Relaxed structures: GaSe

In GaSe, a fraction x of the Se atoms was replaced by S. Every composition used one cell of 8 atoms with 4 of these sites, and the atoms and the lattice relaxed.

GaSe (Cm), relaxed in r2SCAN+D3(BJ) (our DFT code):
{"group": "Cm", "cell": {"a": 6.502, "b": 3.758, "c": 8.322, "beta": 105.11}, "sites": [["Ga", "2a", 0.0039, 0, 0.0114], ["Ga", "2a", 0.403, 0.5, 0.7089], ["Se", "2a", 0.0216, 0.5, 0.5653], ["Se", "2a", 0.2183, 0.5, 0.1549]]}

GaSe (Cm), relaxed in LDA (GPAW):
{"group": "Cm", "cell": {"a": 6.448, "b": 3.729, "c": 8.095, "beta": 105.44}, "sites": [["Ga", "2a", 0.0982, 0, 0.2944], ["Ga", "2a", 0.4949, 0.5, 0.9852], ["Se", "2a", 0.2783, 0, 0.8355], ["Se", "2a", 0.4818, 0, 0.4445]]}

GaSe (Cm), relaxed in r2SCAN+D3(BJ)-ATM (our DFT code):
{"group": "Cm", "cell": {"a": 6.509, "b": 3.761, "c": 8.369, "beta": 105.04}, "sites": [["Ga", "2a", 0.0968, 0, 0.2903], ["Ga", "2a", 0.4964, 0.5, 0.9894], ["Se", "2a", 0.2822, 0, 0.8468], ["Se", "2a", 0.4778, 0, 0.433]]}

GaSe (Cm), relaxed in HSE06+D3(BJ) (our DFT code):
{"group": "Cm", "cell": {"a": 6.458, "b": 3.729, "c": 8.115, "beta": 105.38}, "sites": [["Ga", "2a", 0.0983, 0, 0.2951], ["Ga", "2a", 0.4949, 0.5, 0.9846], ["Se", "2a", 0.2791, 0, 0.837], ["Se", "2a", 0.4809, 0, 0.4429]]}

Ga4Se3S (Cm), relaxed in r2SCAN+D3(BJ) (our DFT code):
{"group": "Cm", "cell": {"a": 16.091, "b": 3.714, "c": 6.424, "beta": 97.56}, "sites": [["Ga", "2a", 0.1448, 0, 0.0498], ["Ga", "2a", 0.1449, 0.5, 0.5467], ["Ga", "2a", 0.4923, 0.5, 0.0027], ["Ga", "2a", 0.4927, 0, 0.4926], ["S", "2a", 0.4284, 0, 0.1433], ["Se", "2a", 0.2176, 0, 0.7395], ["Se", "2a", 0.2192, 0.5, 0.2385], ["Se", "2a", 0.4197, 0.5, 0.6402]]}

Ga4Se3S (Cm), relaxed in rVV10 (our DFT code):
{"group": "Cm", "cell": {"a": 16.024, "b": 3.802, "c": 6.575, "beta": 97.77}, "sites": [["Ga", "2a", 0.0093, 0.5, 0.5083], ["Ga", "2a", 0.0096, 0, 0.9977], ["Ga", "2a", 0.3534, 0.5, 0.9494], ["Ga", "2a", 0.3534, 0, 0.4529], ["S", "2a", 0.0748, 0.5, 0.8576], ["Se", "2a", 0.084, 0, 0.3612], ["Se", "2a", 0.277, 0, 0.7604], ["Se", "2a", 0.2789, 0.5, 0.2593]]}

Ga4Se3S (Cm), relaxed in HSE06+D3(BJ) (our DFT code):
{"group": "Cm", "cell": {"a": 15.693, "b": 3.687, "c": 6.383, "beta": 97.73}, "sites": [["Ga", "2a", 0.0092, 0.5, 0.5086], ["Ga", "2a", 0.0099, 0, 0.9977], ["Ga", "2a", 0.353, 0, 0.4531], ["Ga", "2a", 0.3534, 0.5, 0.9491], ["S", "2a", 0.0757, 0.5, 0.8582], ["Se", "2a", 0.0839, 0, 0.3611], ["Se", "2a", 0.2766, 0, 0.7603], ["Se", "2a", 0.2786, 0.5, 0.2588]]}

Ga4Se3S (Cm), relaxed in LDA (CP2K):
{"group": "Cm", "cell": {"a": 15.748, "b": 3.685, "c": 6.371, "beta": 97.6}, "sites": [["Ga", "2a", 0.1457, 0, 0.05], ["Ga", "2a", 0.1459, 0.5, 0.5463], ["Ga", "2a", 0.4912, 0.5, 0.0031], ["Ga", "2a", 0.4917, 0, 0.4924], ["S", "2a", 0.4252, 0, 0.1429], ["Se", "2a", 0.2208, 0, 0.74], ["Se", "2a", 0.2226, 0.5, 0.2389], ["Se", "2a", 0.4165, 0.5, 0.6396]]}

Ga2SeS (Cm), relaxed in r2SCAN+D3(BJ) (our DFT code):
{"group": "Cm", "cell": {"a": 15.961, "b": 3.67, "c": 6.342, "beta": 96.88}, "sites": [["Ga", "2a", 0.1467, 0, 0.0433], ["Ga", "2a", 0.1467, 0.5, 0.5497], ["Ga", "2a", 0.4931, 0, 0.4968], ["Ga", "2a", 0.4933, 0.5, 0.0038], ["S", "2a", 0.2114, 0, 0.7331], ["S", "2a", 0.4284, 0, 0.1472], ["Se", "2a", 0.2222, 0.5, 0.2352], ["Se", "2a", 0.4178, 0.5, 0.6442]]}

Ga2SeS (Cm), relaxed in rVV10 (our DFT code):
{"group": "Cm", "cell": {"a": 15.905, "b": 3.753, "c": 6.483, "beta": 96.98}, "sites": [["Ga", "2a", 0.0083, 0, 0.9964], ["Ga", "2a", 0.0088, 0.5, 0.5035], ["Ga", "2a", 0.3514, 0.5, 0.9563], ["Ga", "2a", 0.3518, 0, 0.4503], ["S", "2a", 0.0744, 0.5, 0.8532], ["S", "2a", 0.2858, 0.5, 0.2666], ["Se", "2a", 0.086, 0, 0.3563], ["Se", "2a", 0.2739, 0, 0.7643]]}

Ga2SeS (Cm), relaxed in LDA (GPAW):
{"group": "Cm", "cell": {"a": 15.548, "b": 3.644, "c": 6.294, "beta": 97.09}, "sites": [["Ga", "2a", 0.1481, 0, 0.0447], ["Ga", "2a", 0.1482, 0.5, 0.5497], ["Ga", "2a", 0.4917, 0, 0.4966], ["Ga", "2a", 0.4917, 0.5, 0.0027], ["S", "2a", 0.2161, 0, 0.7349], ["S", "2a", 0.4236, 0, 0.1453], ["Se", "2a", 0.2269, 0.5, 0.237], ["Se", "2a", 0.4133, 0.5, 0.6423]]}

Ga2SeS (Cm), relaxed in r2SCAN+D3(BJ)-ATM (our DFT code):
{"group": "Cm", "cell": {"a": 16.056, "b": 3.674, "c": 6.348, "beta": 96.83}, "sites": [["Ga", "2a", 0.1463, 0.5, 0.5495], ["Ga", "2a", 0.1463, 0, 0.0431], ["Ga", "2a", 0.4935, 0, 0.497], ["Ga", "2a", 0.4937, 0.5, 0.0039], ["S", "2a", 0.2106, 0, 0.7327], ["S", "2a", 0.4293, 0, 0.1476], ["Se", "2a", 0.2213, 0.5, 0.2349], ["Se", "2a", 0.4187, 0.5, 0.6445]]}

Ga2SeS (Cm), relaxed in HSE06+D3(BJ) (our DFT code):
{"group": "Cm", "cell": {"a": 15.579, "b": 3.645, "c": 6.302, "beta": 97.08}, "sites": [["Ga", "2a", 0.1484, 0, 0.0442], ["Ga", "2a", 0.1488, 0.5, 0.5504], ["Ga", "2a", 0.4912, 0.5, 0.003], ["Ga", "2a", 0.4913, 0, 0.496], ["S", "2a", 0.2151, 0, 0.7348], ["S", "2a", 0.4246, 0, 0.1456], ["Se", "2a", 0.2261, 0.5, 0.2366], ["Se", "2a", 0.414, 0.5, 0.6427]]}

Ga4SeS3 (Cm), relaxed in r2SCAN+D3(BJ) (our DFT code):
{"group": "Cm", "cell": {"a": 15.818, "b": 3.625, "c": 6.271, "beta": 97.54}, "sites": [["Ga", "2a", 0.1462, 0.5, 0.5444], ["Ga", "2a", 0.1463, 0, 0.0525], ["Ga", "2a", 0.4909, 0.5, 0.9982], ["Ga", "2a", 0.4912, 0, 0.4966], ["S", "2a", 0.2134, 0.5, 0.2374], ["S", "2a", 0.4236, 0, 0.1418], ["S", "2a", 0.4247, 0.5, 0.6418], ["Se", "2a", 0.2232, 0, 0.7405]]}

Ga4SeS3 (Cm), relaxed in rVV10 (our DFT code):
{"group": "Cm", "cell": {"a": 15.77, "b": 3.704, "c": 6.406, "beta": 97.73}, "sites": [["Ga", "2a", 0.0105, 0.5, 0.5041], ["Ga", "2a", 0.0109, 0, 0.0022], ["Ga", "2a", 0.3521, 0.5, 0.947], ["Ga", "2a", 0.3521, 0, 0.4551], ["S", "2a", 0.0783, 0, 0.3593], ["S", "2a", 0.0796, 0.5, 0.8591], ["S", "2a", 0.2838, 0, 0.7616], ["Se", "2a", 0.2732, 0.5, 0.2584]]}

Ga4SeS3 (Cm), relaxed in HSE06+D3(BJ) (our DFT code):
{"group": "Cm", "cell": {"a": 15.458, "b": 3.602, "c": 6.234, "beta": 97.69}, "sites": [["Ga", "2a", 0.0107, 0.5, 0.5045], ["Ga", "2a", 0.011, 0, 0.0021], ["Ga", "2a", 0.3518, 0.5, 0.9465], ["Ga", "2a", 0.3521, 0, 0.4553], ["S", "2a", 0.0786, 0, 0.3594], ["S", "2a", 0.0802, 0.5, 0.8595], ["S", "2a", 0.2828, 0, 0.7613], ["Se", "2a", 0.2733, 0.5, 0.2582]]}

Ga4SeS3 (Cm), relaxed in LDA (CP2K):
{"group": "Cm", "cell": {"a": 15.455, "b": 3.591, "c": 6.211, "beta": 97.7}, "sites": [["Ga", "2a", 0.1473, 0.5, 0.545], ["Ga", "2a", 0.1474, 0, 0.0535], ["Ga", "2a", 0.4898, 0.5, 0.9975], ["Ga", "2a", 0.49, 0, 0.4957], ["S", "2a", 0.217, 0.5, 0.2391], ["S", "2a", 0.42, 0, 0.14], ["S", "2a", 0.4212, 0.5, 0.6401], ["Se", "2a", 0.2269, 0, 0.7423]]}

GaS (Cm), relaxed in r2SCAN+D3(BJ) (our DFT code):
{"group": "Cm", "cell": {"a": 6.198, "b": 3.58, "c": 8.026, "beta": 104.93}, "sites": [["Ga", "2a", 0.0058, 0, 0.0171], ["Ga", "2a", 0.401, 0.5, 0.7031], ["S", "2a", 0.0217, 0.5, 0.5654], ["S", "2a", 0.2183, 0.5, 0.1547]]}

GaS (Cm), relaxed in rVV10 (our DFT code):
{"group": "Cm", "cell": {"a": 6.326, "b": 3.654, "c": 8.015, "beta": 105.27}, "sites": [["Ga", "2a", 0.0069, 0, 0.0204], ["Ga", "2a", 0.3999, 0.5, 0.6998], ["S", "2a", 0.0197, 0.5, 0.5595], ["S", "2a", 0.2203, 0.5, 0.1607]]}

GaS (Cm), relaxed in LDA (GPAW):
{"group": "Cm", "cell": {"a": 6.159, "b": 3.559, "c": 7.839, "beta": 105.21}, "sites": [["Ga", "2a", 0.0999, 0, 0.2996], ["Ga", "2a", 0.4932, 0.5, 0.9801], ["S", "2a", 0.2785, 0, 0.8359], ["S", "2a", 0.4815, 0, 0.444]]}

GaS (Cm), relaxed in r2SCAN+D3(BJ)-ATM (our DFT code):
{"group": "Cm", "cell": {"a": 6.204, "b": 3.584, "c": 8.073, "beta": 104.85}, "sites": [["Ga", "2a", 0.0987, 0, 0.2961], ["Ga", "2a", 0.4945, 0.5, 0.9837], ["S", "2a", 0.2823, 0, 0.847], ["S", "2a", 0.4777, 0, 0.4328]]}

GaS (Cm), relaxed in HSE06+D3(BJ) (our DFT code):
{"group": "Cm", "cell": {"a": 6.164, "b": 3.559, "c": 7.861, "beta": 105.14}, "sites": [["Ga", "2a", 0.1001, 0, 0.3005], ["Ga", "2a", 0.4931, 0.5, 0.9793], ["S", "2a", 0.2796, 0, 0.8385], ["S", "2a", 0.4804, 0, 0.4413]]}
